Computed properties of NbBiCl (R3m)

NbBiCl was built from NbPCl (R3m; itself made from CrS2 by substitution) by replacing P by Bi.

The geometry is from PBE+D3(BJ) (VASP, 450 eV cutoff) under symmetry constraints.

Computing times, on virtual CPUs of a shared server
Method | k-points | One run
PBE+D3(BJ) (VASP) | 12×12×12 | 2 min on 1 CPU
LAK (VASP) | 12×12×12 | 7.1 min on 1 CPU
One run is the wall time to compute the 3-atom cell from scratch, at fixed geometry with those k-points, plus any analysis of its bands, orbitals and charges, which differs between methods.

The cell's proportions changed by 25% as it relaxed. A machine-learned potential finds that this structure, once disturbed, distorts and gains at least 38 meV per atom. The density of states is a broadened average over interpolated bands, and can be 20% or more from the value at the Fermi level itself. The Fermi velocity is from interpolated bands, which at times puts it 10 to 20% too low.

data_NbBiCl
_symmetry_space_group_name_H-M 'R3m'
_symmetry_Int_Tables_number 160
_cell_length_a 3.229
_cell_length_b 3.229
_cell_length_c 23.283
_cell_angle_alpha 90
_cell_angle_beta 90
_cell_angle_gamma 120
loop_
_atom_site_label
_atom_site_fract_x
_atom_site_fract_y
_atom_site_fract_z
Bi1 0 0 0.4274
Cl1 0 0 0.5835
Nb1 0 0 0.9891

Method | Formation energy (eV/atom) | Volume per atom (Å³) | Density of states at E_F (states/eV per atom) | Mean Fermi velocity (10⁵ m/s)
PBE+D3(BJ) | −0.461 | 23.36 | 0.50 | 4.7

It has no band gap in PBE+D3(BJ), and the states at the Fermi level are mainly Nb d. With 17×17×17 k-points in place of 12×12×12, PBE+D3(BJ) gives a density of states at E_F of 0.54 states/eV per atom. Local-orbital LDA in the program SIESTA disagrees on the formation energy, giving −0.687 eV/atom.